Relaxed structures: HfNi2Si2

In HfNi2Si2, every Ni atom was replaced by Ru, Ir or Pt. Each began in the structure of HfNi2Si2, and the atoms and the lattice relaxed within its symmetry.

HfNi2Si2 (I4/mmm), relaxed in TM (VASP):
{"group": "I4/mmm", "cell": {"a": 3.698, "c": 9.644}, "sites": [["Hf", "2a", 0, 0, 0], ["Ni", "4d", 0, 0.5, 0.25], ["Si", "4e", 0, 0, 0.3818]]}

HfNi2Si2 (I4/mmm), relaxed in HISS+SOC (our DFT code):
{"group": "I4/mmm", "cell": {"a": 3.735, "c": 9.455}, "sites": [["Hf", "2a", 0, 0, 0], ["Ni", "4d", 0, 0.5, 0.25], ["Si", "4e", 0, 0, 0.3785]]}

HfRu2Si2 (I4/mmm), relaxed in optB88-vdW (VASP):
{"group": "I4/mmm", "cell": {"a": 4.098, "c": 9.292}, "sites": [["Hf", "2a", 0, 0, 0], ["Ru", "4d", 0, 0.5, 0.25], ["Si", "4e", 0, 0, 0.3748]]}

HfRu2Si2 (I4/mmm), relaxed in TM (VASP):
{"group": "I4/mmm", "cell": {"a": 4.047, "c": 9.265}, "sites": [["Hf", "2a", 0, 0, 0], ["Ru", "4d", 0, 0.5, 0.25], ["Si", "4e", 0, 0, 0.3756]]}

HfIr2Si2 (I4/mmm), relaxed in PBEsol (our DFT code):
{"group": "I4/mmm", "cell": {"a": 3.941, "c": 9.775}, "sites": [["Hf", "2a", 0, 0, 0], ["Ir", "4d", 0, 0.5, 0.25], ["Si", "4e", 0, 0, 0.3843]]}

HfIr2Si2 (I4/mmm), relaxed in optB88-vdW (VASP):
{"group": "I4/mmm", "cell": {"a": 3.994, "c": 9.813}, "sites": [["Hf", "2a", 0, 0, 0], ["Ir", "4d", 0, 0.5, 0.25], ["Si", "4e", 0, 0, 0.3847]]}

HfIr2Si2 (I4/mmm), relaxed in TM (VASP):
{"group": "I4/mmm", "cell": {"a": 3.934, "c": 9.779}, "sites": [["Hf", "2a", 0, 0, 0], ["Ir", "4d", 0, 0.5, 0.25], ["Si", "4e", 0, 0, 0.385]]}

HfIr2Si2 (I4/mmm), relaxed in HSE06 (our DFT code):
{"group": "I4/mmm", "cell": {"a": 3.946, "c": 9.774}, "sites": [["Hf", "2a", 0, 0, 0], ["Ir", "4d", 0, 0.5, 0.25], ["Si", "4e", 0, 0, 0.3836]]}

HfPt2Si2 (I4/mmm), relaxed in optB88-vdW (VASP):
{"group": "I4/mmm", "cell": {"a": 4.08, "c": 9.832}, "sites": [["Hf", "2a", 0, 0, 0], ["Pt", "4d", 0, 0.5, 0.25], ["Si", "4e", 0, 0, 0.3862]]}

HfPt2Si2 (I4/mmm), relaxed in TM (VASP):
{"group": "I4/mmm", "cell": {"a": 3.899, "c": 10.234}, "sites": [["Hf", "2a", 0, 0, 0], ["Pt", "4d", 0, 0.5, 0.25], ["Si", "4e", 0, 0, 0.3916]]}

HfPt2Si2 (I4/mmm), relaxed in HISS+SOC (our DFT code):
{"group": "I4/mmm", "cell": {"a": 3.993, "c": 9.851}, "sites": [["Hf", "2a", 0, 0, 0], ["Pt", "4d", 0, 0.5, 0.25], ["Si", "4e", 0, 0, 0.387]]}

HfPt2Si2 (I4/mmm), relaxed in HSE06 (our DFT code):
{"group": "I4/mmm", "cell": {"a": 4.014, "c": 9.879}, "sites": [["Hf", "2a", 0, 0, 0], ["Pt", "4d", 0, 0.5, 0.25], ["Si", "4e", 0, 0, 0.3867]]}

HfPt2Si2 (I4/mmm), held on the lattice of HfNi2Si2, relaxed in r2SCAN (our DFT code):
{"group": "I4/mmm", "cell": {"a": 3.724, "c": 9.623}, "sites": [["Hf", "2a", 0, 0, 0], ["Pt", "4d", 0, 0.5, 0.25], ["Si", "4e", 0, 0, 0.3929]]}

HfPt2Si2 (I4/mmm), held on the lattice of HfNi2Si2, relaxed in PBEsol (our DFT code):
{"group": "I4/mmm", "cell": {"a": 3.711, "c": 9.61}, "sites": [["Hf", "2a", 0, 0, 0], ["Pt", "4d", 0, 0.5, 0.25], ["Si", "4e", 0, 0, 0.393]]}

HfPt2Si2 (I4/mmm), held on the lattice of HfNi2Si2, relaxed in optB88-vdW (VASP):
{"group": "I4/mmm", "cell": {"a": 3.761, "c": 9.656}, "sites": [["Hf", "2a", 0, 0, 0], ["Pt", "4d", 0, 0.5, 0.25], ["Si", "4e", 0, 0, 0.393]]}

HfPt2Si2 (I4/mmm), held on the lattice of HfNi2Si2, relaxed in TM (VASP):
{"group": "I4/mmm", "cell": {"a": 3.698, "c": 9.643}, "sites": [["Hf", "2a", 0, 0, 0], ["Pt", "4d", 0, 0.5, 0.25], ["Si", "4e", 0, 0, 0.3936]]}

HfPt2Si2 (I4/mmm), held on the lattice of HfNi2Si2, relaxed in HSE06 (our DFT code):
{"group": "I4/mmm", "cell": {"a": 3.744, "c": 9.532}, "sites": [["Hf", "2a", 0, 0, 0], ["Pt", "4d", 0, 0.5, 0.25], ["Si", "4e", 0, 0, 0.392]]}
